Computed properties of C18H4Cl4As4S4 (P-1)

This crystal was built from C18H4Cl4N4S4 (P-1) by replacing N by As.

Method
Structure relaxed by r2SCAN+D3(BJ) in our DFT code. Relaxed separately: the hybrid HSE06+D3 (VASP).

Computing times, on virtual CPUs of a shared AMD EPYC server
Method | k-points | One run
r2SCAN+D3(BJ) (our DFT code) | 4×3×2 | 84 s on 2 CPUs
r2SCAN+D3(BJ) (VASP) | 4×3×2 | not given
HSE06+D3 (VASP) | 3×2×2 | not given
DD-RSH-CAM (VASP) | 2×2×1 | not given
One run is the wall time to compute the 34-atom cell from scratch, at fixed geometry with those k-points, plus any analysis of its bands, orbitals and charges, which differs between methods. One run of DD-RSH-CAM (VASP) leaves out the run for its permittivity. Semilocal runs correct the energies, forces and stresses of HSE06+D3 (VASP) for a coarse k-mesh, and a single run's time leaves them out.

An atom moved by 1.0 Å as the cell relaxed, so its bonds may not be those that it was built with. The cell's proportions changed by 41% as it relaxed. The formation energy's elemental references include diamond-cubic C and the S8 molecule. HSE06+D3 (VASP): In tests on layered crystals, this functional mostly had a layer's own lattice within 1%, but put the layers 2 to 3% too far apart. The HSE06+D3 k-mesh is coarse, which can put its gap about 0.05 eV off.

Structure
The crystal is triclinic, P-1 (No. 2), with a = 7.149 Å, b = 8.580 Å, c = 9.893 Å, α = 75.0°, β = 81.3°, γ = 67.7°. Its sites are H 2i (0.336, 0.242, 0.608), 2i (0.405, 0.600, 0.344); C 2i (0.997, 0.031, 0.057), 2i (0.089, 0.094, 0.276), 2i (0.081, 0.224, 0.531), 2i (0.174, 0.275, 0.617), 2i (0.062, 0.366, 0.718), 2i (0.147, 0.590, 0.268), 2i (0.241, 0.637, 0.356), 2i (0.130, 0.731, 0.456), 2i (0.886, 0.138, 0.289); As 2i (0.270, 0.084, 0.407), 2i (0.700, 0.215, 0.442); S 2i (0.771, 0.123, 0.152), 2i (0.213, 0.028, 0.123); Cl 2i (0.187, 0.421, 0.823), 2i (0.293, 0.479, 0.145).

Properties
Method | Band gap (eV) | Formation energy (eV/atom) | Volume per atom (Å³) | Harmonic-mean electron mass (m_e)
r2SCAN+D3(BJ) | 0.93 | 0.142 | 15.93 | 2.803
HSE06+D3 | 1.56 | n/a | 16.82 | n/a

In r2SCAN+D3(BJ) the gap is indirect; the valence edge is mainly S p and C p; the conduction edge is mainly As p and C p. The hybrid DD-RSH-CAM in the program VASP disagrees on the band gap, giving 2.39 eV. The machine-learned potential MACE-MPA-0+D3(BJ) has no result, as it relaxes the crystal to another structure.

Stability
In r2SCAN+D3(BJ) it is unstable against its elements.